Relaxed structures: InGaSb2

One point defect at a time was put into InGaSb2: In-on-Ga antisite (site 3 of 3); Ga-on-In antisite (site 2 of 3); Sb vacancy (site 1 of 6). The perfect cell has 36 atoms. Its lattice was held, and the atoms relaxed.

InGaSb2 (P3m1), relaxed in LDA (VASP):
{"group": "P3m1", "cell": {"a": 4.435, "c": 21.682}, "sites": [["Ga", "1a", 0, 0, 0.4977], ["Ga", "1b", "1/3", "2/3", 0.3405], ["Ga", "1b", "1/3", "2/3", 0.8306], ["In", "1a", 0, 0, 0.9961], ["In", "1c", "2/3", "1/3", 0.172], ["In", "1c", "2/3", "1/3", 0.6624], ["Sb", "1a", 0, 0, 0.3763], ["Sb", "1a", 0, 0, 0.8675], ["Sb", "1b", "1/3", "2/3", 0.2192], ["Sb", "1b", "1/3", "2/3", 0.7098], ["Sb", "1c", "2/3", "1/3", 0.0438], ["Sb", "1c", "2/3", "1/3", 0.5339]]}

A neutral In-on-Ga antisite (site 3 of 3) in InGaSb2 (P3m1), 36-atom cell, relaxed in LDA (VASP):
{"group": "P31m", "cell": {"a": 7.682, "c": 21.682}, "sites": [["Ga", "1a", 0, 0, 0.8312], ["Ga", "2b", "1/3", "2/3", 0.34], ["Ga", "2b", "1/3", "2/3", 0.8309], ["Ga", "3c", 0, 0.3359, 0.4997], ["In", "1a", 0, 0, 0.3397], ["In", "3c", 0, 0.3323, 0.9952], ["In", "3c", 0, 0.6629, 0.17], ["In", "3c", 0, 0.6676, 0.6636], ["Sb", "1a", 0, 0, 0.2122], ["Sb", "1a", 0, 0, 0.7109], ["Sb", "2b", "1/3", "2/3", 0.2189], ["Sb", "2b", "1/3", "2/3", 0.7102], ["Sb", "3c", 0, 0.3332, 0.867], ["Sb", "3c", 0, 0.3476, 0.3789], ["Sb", "3c", 0, 0.6652, 0.0422], ["Sb", "3c", 0, 0.6685, 0.5354]]}

A neutral Ga-on-In antisite (site 2 of 3) in InGaSb2 (P3m1), 36-atom cell, relaxed in LDA (VASP):
{"group": "P31m", "cell": {"a": 7.682, "c": 21.682}, "sites": [["Ga", "1a", 0, 0, 0.6631], ["Ga", "3c", 0, 0.3304, 0.8284], ["Ga", "3c", 0, 0.334, 0.3414], ["Ga", "3c", 0, 0.6688, 0.4998], ["In", "1a", 0, 0, 0.1716], ["In", "2b", "1/3", "2/3", 0.172], ["In", "2b", "1/3", "2/3", 0.6633], ["In", "3c", 0, 0.6657, 0.9949], ["Sb", "1a", 0, 0, 0.0427], ["Sb", "1a", 0, 0, 0.5404], ["Sb", "2b", "1/3", "2/3", 0.0435], ["Sb", "2b", "1/3", "2/3", 0.5347], ["Sb", "3c", 0, 0.319, 0.7071], ["Sb", "3c", 0, 0.3334, 0.2198], ["Sb", "3c", 0, 0.6647, 0.8658], ["Sb", "3c", 0, 0.668, 0.378]]}

A neutral Sb vacancy (site 1 of 6) in InGaSb2 (P3m1), 36-atom cell, spin-polarized, relaxed in LDA (VASP):
{"group": "P31m", "cell": {"a": 7.682, "c": 21.682}, "sites": [["Ga", "1a", 0, 0, 0.5001], ["Ga", "2b", "1/3", "2/3", 0.5013], ["Ga", "3c", 0, 0.6624, 0.8429], ["Ga", "3c", 0, 0.6645, 0.3391], ["In", "1a", 0, 0, 0.8704], ["In", "2b", "1/3", "2/3", 0.0092], ["In", "3c", 0, 0.3283, 0.1657], ["In", "3c", 0, 0.3304, 0.6701], ["Sb", "1a", 0, 0, 0.3771], ["Sb", "2b", "1/3", "2/3", 0.3791], ["Sb", "2b", "1/3", "2/3", 0.8784], ["Sb", "3c", 0, 0.2701, 0.0379], ["Sb", "3c", 0, 0.3327, 0.5398], ["Sb", "3c", 0, 0.6628, 0.2175], ["Sb", "3c", 0, 0.665, 0.72]]}
